Computed properties of BaSrAu10 (P6/mmm)

This crystal was modelled from KAu5 (P6/mmm) by replacing K by Ba, then replacing 50% of the Ba by Sr in an ordered pattern. Its cell repeats the parent's along one axis only, so it is a superlattice, whose gap and energy can be far from those of a well-mixed alloy.

Method
The geometry is from PBEsol (Quantum ESPRESSO, 40 Ry cutoff) under symmetry constraints. Values from the machine-learned potential PET-OMat-S follow a separate relaxation.

Computing times, on virtual CPUs of a shared server
Method | k-points | One run
PBEsol (Quantum ESPRESSO) | 6×6×4 | 2.6 min on 6 CPUs
r2SCAN (GPAW) | 6×6×4 | not given
PET-OMat-S | n/a | under 1 s on 1 CPU
One run is the wall time to compute the 12-atom cell from scratch, at fixed geometry with those k-points, plus any analysis of its bands, orbitals and charges, which differs between methods.

The density of states is a broadened average over interpolated bands, and can be 20% or more from the value at the Fermi level itself. A review of the runs doubts the volume per atom from PBEsol (Quantum ESPRESSO), as the k-mesh, or the interpolation on it, may be too coarse.

Properties
Formation energy (eV/atom): PBEsol gives −0.429, PET-OMat-S gives −0.467
Volume per atom (Å³): PBEsol gives 21.01, PET-OMat-S gives 22.40
Bulk modulus (GPa): PET-OMat-S gives 81
Density of states within 0.4 eV of E_F (states/eV per atom): PBEsol gives 0.37

It has no band gap in PBEsol, and the states at the Fermi level are mainly Au p and Au d.

Stability
At 0 K, PET-OMat-S finds no imaginary vibration in a supercell of 48 atoms.

Structure
The crystal is hexagonal (P6/mmm). Its primitive cell in JSON:
{"lattice_angstrom": [[5.6337, 0.0, 0.0], [-2.8169, 4.879, 0.0], [0.0, 0.0, 9.1734]], "species": ["Sr", "Ba", "Au", "Au", "Au", "Au", "Au", "Au", "Au", "Au", "Au", "Au"], "fractional": [[0.0, 0.0, 0.0], [0.0, 0.0, 0.5], [0.6667, 0.3333, 0.0], [0.6667, 0.3333, 0.5], [0.5, 0.0, 0.2487], [0.5, 0.0, 0.7513], [0.5, 0.5, 0.2487], [0.5, 0.5, 0.7513], [0.0, 0.5, 0.2487], [0.0, 0.5, 0.7513], [0.3333, 0.6667, 0.0], [0.3333, 0.6667, 0.5]]}